Relaxed structures: ZnAl2SnO6

In ZnAl2SnO6, every Sn atom was replaced by Si, Ge or Hf. Each began in the structure of ZnAl2SnO6, and the atoms and the lattice relaxed within its symmetry.

ZnAl2SiO6 (P-3m1), relaxed in PBE+D3(BJ) (VASP):
{"group": "P-3m1", "cell": {"a": 2.912, "c": 14.021}, "sites": [["Al", "2d", "1/3", "2/3", 0.7076], ["O", "2c", 0, 0, 0.2473], ["O", "2d", "1/3", "2/3", 0.5864], ["O", "2d", "1/3", "2/3", 0.9393], ["Si", "1a", 0, 0, 0], ["Zn", "1b", 0, 0, 0.5]]}

ZnAl2GeO6 (P-3m1), relaxed in PBE+D3(BJ) (VASP):
{"group": "P-3m1", "cell": {"a": 2.99, "c": 13.878}, "sites": [["Al", "2d", "1/3", "2/3", 0.7078], ["Ge", "1a", 0, 0, 0], ["O", "2c", 0, 0, 0.2504], ["O", "2d", "1/3", "2/3", 0.5847], ["O", "2d", "1/3", "2/3", 0.932], ["Zn", "1b", 0, 0, 0.5]]}

ZnAl2GeO6 (P-3m1), held on the lattice of ZnAl2SnO6, relaxed in PBE+D3(BJ) (VASP):
{"group": "P-3m1", "cell": {"a": 3.113, "c": 13.504}, "sites": [["Al", "2d", "1/3", "2/3", 0.7113], ["Ge", "1a", 0, 0, 0], ["O", "2c", 0, 0, 0.2514], ["O", "2d", "1/3", "2/3", 0.5835], ["O", "2d", "1/3", "2/3", 0.9324], ["Zn", "1b", 0, 0, 0.5]]}
